Relaxed structures: Ti2TaRu3

Shear strain was applied to Ti2TaRu3 between [001] and [100]. The strain is the decrease of the right angle between them, in hundredths of a radian. Only the atoms relaxed in the strained cells.

Ti2TaRu3 (Cmmm), +0.75% shear strain between [001] and [100], relaxed in PBEsol (VASP):
{"group": "C2/m", "cell": {"a": 6.149, "b": 18.455, "c": 3.083, "beta": 90.43}, "sites": [["Ru", "4f", 0.25, 0.25, 0.5], ["Ru", "8j", 0.2469, 0.4179, 0.4999], ["Ta", "4g", 0, 0.1651, 0], ["Ti", "2a", 0, 0, 0], ["Ti", "2b", 0, 0.5, 0], ["Ti", "4g", 0, 0.3343, 0]]}

Ti2TaRu3 (Cmmm), +1.5% shear strain between [001] and [100], relaxed in PBEsol (VASP):
{"group": "C2/m", "cell": {"a": 6.149, "b": 18.455, "c": 3.083, "beta": 90.86}, "sites": [["Ru", "4f", 0.25, 0.25, 0.5], ["Ru", "8j", 0.2469, 0.4179, 0.4997], ["Ta", "4g", 0, 0.1651, 0], ["Ti", "2a", 0, 0, 0], ["Ti", "2b", 0, 0.5, 0], ["Ti", "4g", 0, 0.3343, 0]]}

Ti2TaRu3 (Cmmm), +2.25% shear strain between [001] and [100], relaxed in PBEsol (VASP):
{"group": "C2/m", "cell": {"a": 6.149, "b": 18.455, "c": 3.083, "beta": 91.29}, "sites": [["Ru", "4f", 0.25, 0.25, 0.5], ["Ru", "8j", 0.2469, 0.4179, 0.4996], ["Ta", "4g", 0, 0.1651, 0], ["Ti", "2a", 0, 0, 0], ["Ti", "2b", 0, 0.5, 0], ["Ti", "4g", 0, 0.3343, 0]]}
